Relaxed structures: Sn3GeO4

Biaxial strain was applied to Sn3GeO4 in the (010) plane. Positive strain is tensile. Indices refer to the conventional cell of the ordered crystal (P21). The atoms and the rest of the lattice relaxed, so that the only stress is the imposed one.

Sn3GeO4 (P21), relaxed in LDA (CP2K):
{"group": "P2_1", "cell": {"a": 3.828, "b": 11.343, "c": 6.238, "beta": 90.17}, "sites": [["Ge", "2a", 0.1495, 0.008, 0.2404], ["O", "2a", 0.0321, 0.6651, 0.7615], ["O", "2a", 0.0541, 0.671, 0.2669], ["O", "2a", 0.3895, 0.0566, 0.992], ["O", "2a", 0.4441, 0.0505, 0.4779], ["Sn", "2a", 0.0902, 0.9921, 0.73], ["Sn", "2a", 0.2526, 0.2446, 0.9805], ["Sn", "2a", 0.3681, 0.7289, 0.5206]]}

Sn3GeO4 (P21), -1% biaxial strain in the (010) plane, relaxed in rev-vdW-DF2 (VASP):
{"group": "P2_1", "cell": {"a": 3.825, "b": 11.795, "c": 6.346, "beta": 90.23}, "sites": [["Ge", "2a", 0.1379, 0.0102, 0.2475], ["O", "2a", 0.0323, 0.6664, 0.7564], ["O", "2a", 0.0582, 0.6715, 0.2573], ["O", "2a", 0.3923, 0.0555, 0.9984], ["O", "2a", 0.4408, 0.0526, 0.4867], ["Sn", "2a", 0.0746, 0.9948, 0.7362], ["Sn", "2a", 0.2768, 0.2379, 0.9865], ["Sn", "2a", 0.3761, 0.7279, 0.5147]]}

Sn3GeO4 (P21), -2% biaxial strain in the (010) plane, relaxed in rev-vdW-DF2 (VASP):
{"group": "P2_1", "cell": {"a": 3.786, "b": 11.812, "c": 6.282, "beta": 90.23}, "sites": [["Ge", "2a", 0.1391, 0.0099, 0.247], ["O", "2a", 0.0306, 0.6663, 0.7573], ["O", "2a", 0.0584, 0.672, 0.2567], ["O", "2a", 0.3983, 0.0549, 0.9972], ["O", "2a", 0.4432, 0.0526, 0.4878], ["Sn", "2a", 0.0661, 0.9946, 0.7367], ["Sn", "2a", 0.2868, 0.2378, 0.9856], ["Sn", "2a", 0.3789, 0.7288, 0.5157]]}

Sn3GeO4 (P21), -3% biaxial strain in the (010) plane, relaxed in rev-vdW-DF2 (VASP):
{"group": "P2_1", "cell": {"a": 3.748, "b": 11.834, "c": 6.218, "beta": 90.23}, "sites": [["Ge", "2a", 0.1419, 0.0094, 0.2448], ["O", "2a", 0.0279, 0.666, 0.7603], ["O", "2a", 0.0584, 0.6726, 0.2581], ["O", "2a", 0.4049, 0.0544, 0.9935], ["O", "2a", 0.4462, 0.0527, 0.4872], ["Sn", "2a", 0.0544, 0.9946, 0.7355], ["Sn", "2a", 0.2983, 0.2377, 0.9825], ["Sn", "2a", 0.381, 0.7296, 0.5191]]}

Sn3GeO4 (P21), -3% biaxial strain in the (010) plane, relaxed in LDA (CP2K):
{"group": "P2_1", "cell": {"a": 3.717, "b": 11.398, "c": 6.046, "beta": 90.07}, "sites": [["Ge", "2a", 0.1539, 0.0067, 0.2363], ["O", "2a", 0.0283, 0.6644, 0.7676], ["O", "2a", 0.0559, 0.6727, 0.2683], ["O", "2a", 0.4061, 0.0545, 0.9842], ["O", "2a", 0.4502, 0.0503, 0.4788], ["Sn", "2a", 0.0592, 0.992, 0.7289], ["Sn", "2a", 0.2789, 0.2447, 0.975], ["Sn", "2a", 0.3765, 0.7315, 0.5268]]}

Sn3GeO4 (P21), -3% biaxial strain in the (010) plane, other dimensions held, relaxed in rev-vdW-DF2 (VASP):
{"group": "P2_1", "cell": {"a": 3.748, "b": 11.78, "c": 6.218, "beta": 90.23}, "sites": [["Ge", "2a", 0.1423, 0.009, 0.2465], ["O", "2a", 0.0273, 0.6662, 0.7586], ["O", "2a", 0.0578, 0.6729, 0.2563], ["O", "2a", 0.4055, 0.054, 0.9952], ["O", "2a", 0.4468, 0.0523, 0.489], ["Sn", "2a", 0.0552, 0.9941, 0.7371], ["Sn", "2a", 0.2991, 0.2382, 0.9842], ["Sn", "2a", 0.3806, 0.7301, 0.5174]]}
